Computed properties of Cr8Al3B (P422)

Cr8Al3B was built from W2B (I4/mcm) by replacing 75% of the B by Al in an ordered pattern, then replacing W by Cr.

Our DFT code relaxed the cell in r2SCAN, with our DFT code's soft PAW datasets, plane waves to 500 eV, Gaussian smearing of 0.1 eV. A copy was also relaxed with the hybrid HSE06 (our DFT code), PBEsol (our DFT code) and the machine-learned potential MACE-MPA-0.

Computing times, on virtual CPUs of a shared AMD EPYC server
Method | k-points | One run
r2SCAN (our DFT code) | 6×5×5 | 46 s on 1 CPU
PBEsol (our DFT code) | 6×5×5 | 26 s on 1 CPU
LAK (VASP) | 6×5×5 | not given
MS1 (VASP) | 6×5×5 | not given
HSE06 (our DFT code) | 6×5×5 | 1.8 min on 4 CPUs
MACE-MPA-0 | n/a | under 1 s on 1 CPU
PBEsol+DMFT (w2dynamics) | 8×6×6 | not given
One run is the wall time to compute the 12-atom cell from scratch, at fixed geometry with those k-points, plus any analysis of its bands, orbitals and charges, which differs between methods. DMFT's k-points and times are for primitive cells, which can have fewer atoms, and one run covers its bands and all the iterations of its loop.

The properties listed below are for a state with no moment on Cr. HSE06 tends to make a metal's bands too wide and its moments too large, so a GGA is often nearer to measurement. The density of states is a broadened average over interpolated bands, and can be 20% or more from the value at the Fermi level itself.

The crystal is tetragonal, P422 (No. 89), with a = 5.517 Å, c = 4.685 Å. Its sites are Al 1a (0, 0, 0), 1d (1/2, 1/2, 1/2), 1b (0, 0, 1/2); B 1c (1/2, 1/2, 0); Cr 8p (0.153, 0.372, 0.227).

At 0 K, r2SCAN finds no imaginary vibration at the zone centre, though HSE06 finds it unstable, with imaginary vibration at the zone centre (down to 79i cm⁻¹). In r2SCAN it is unstable against its elements.

Property | r2SCAN | HSE06 | PBEsol | MACE-MPA-0
Formation energy (eV/atom) | 0.375 | 0.947 | 0.202 | 0.201
Volume per atom (Å³) | 11.89 | 11.70 | 11.76 | 12.28
Bulk modulus (GPa) | n/a | n/a | 195 | 152
Density of states within 0.4 eV of E_F (states/eV per atom) | 0.86 | 0.54 | 0.95 | n/a
Shear modulus (GPa) | n/a | n/a | 73 | 59
Debye temperature from elasticity (K) | n/a | n/a | 514 | 463
Highest phonon at Γ (cm⁻¹) | 651 | 663 | 645 | 561

It has no band gap in r2SCAN, and the states at the Fermi level are mainly Cr d. It has none in HSE06 either. Dynamical mean-field theory (PBEsol+DMFT in w2dynamics; U = 4.5 eV and J = 0.7 eV on Cr d) describes the paramagnet at 600 K. Such results depend on U and J. The paramagnet is a Fermi liquid. It has a mass enhancement of 1.4 and no large unscreened d moment.